Computed properties of Al4InP3Sb2 (Imm2)

This crystal was derived from In5P3Sb2 (Imm2; itself made from InP by substitution) by replacing 80% of the In by Al in an ordered pattern.

The geometry is from r2SCAN (VASP, 450 eV cutoff) under symmetry constraints. Single-point runs followed with G0W0@r2SCAN (VASP). Values from PBEsol (VASP) follow a separate relaxation.

Computing times, on virtual CPUs of a shared Intel Xeon server
Method | k-points | One run
r2SCAN (VASP) | 8×8×8 | not given
r2SCAN (GPAW) | 8×8×8 | 25 min on 8 CPUs
PBEsol (VASP) | 8×8×8 | not given
r2SCAN+rVV10 (VASP) | 8×8×8 | not given
HSE06 (VASP) | 4×4×4 | not given
G0W0@r2SCAN (VASP) | 3×3×3 | not given
evGW0@r2SCAN (VASP) | 3×3×3 | not given
One run is the wall time to compute the 10-atom cell from scratch, at fixed geometry with those k-points, plus any analysis of its bands, orbitals and charges, which differs between methods.

The G0W0@r2SCAN k-mesh misses a band edge, which was reached by a step of 0.12 eV along the r2SCAN bands. Spin-orbit coupling is left out of the properties listed below, though the crystal holds Sb. The formation energy's elemental references include orthorhombic P.

data_Al4InP3Sb2
_symmetry_space_group_name_H-M 'Imm2'
_symmetry_Int_Tables_number 44
_cell_length_a 4.122
_cell_length_b 20.655
_cell_length_c 5.83
_cell_angle_alpha 90
_cell_angle_beta 90
_cell_angle_gamma 90
loop_
_atom_site_label
_atom_site_fract_x
_atom_site_fract_y
_atom_site_fract_z
P1 0 0.0964 0.7402
P2 0.5 0 0.2845
In1 0 0 0.0222
Al1 0 0.4066 0.0207
Al2 0 0.1915 0.9667
Sb1 0 0.3042 0.744

Method | Band gap (eV) | Formation energy (eV/atom) | Volume per atom (Å³) | Harmonic-mean hole mass (m_e)
r2SCAN | 0.99 | −0.442 | 24.82 | 0.31
G0W0@r2SCAN | 1.54 | n/a | n/a | n/a
PBEsol | 0.62 | −0.286 | 24.66 | 0.31

In r2SCAN the gap is direct; the valence edge is mainly Sb p. The self-consistent evGW0@r2SCAN in the program VASP gives a band gap of 1.54 eV.

Its r2SCAN energy of mixing from In5P3Sb2 and Al5P3Sb2 in the Imm2 structure is +12 meV/atom.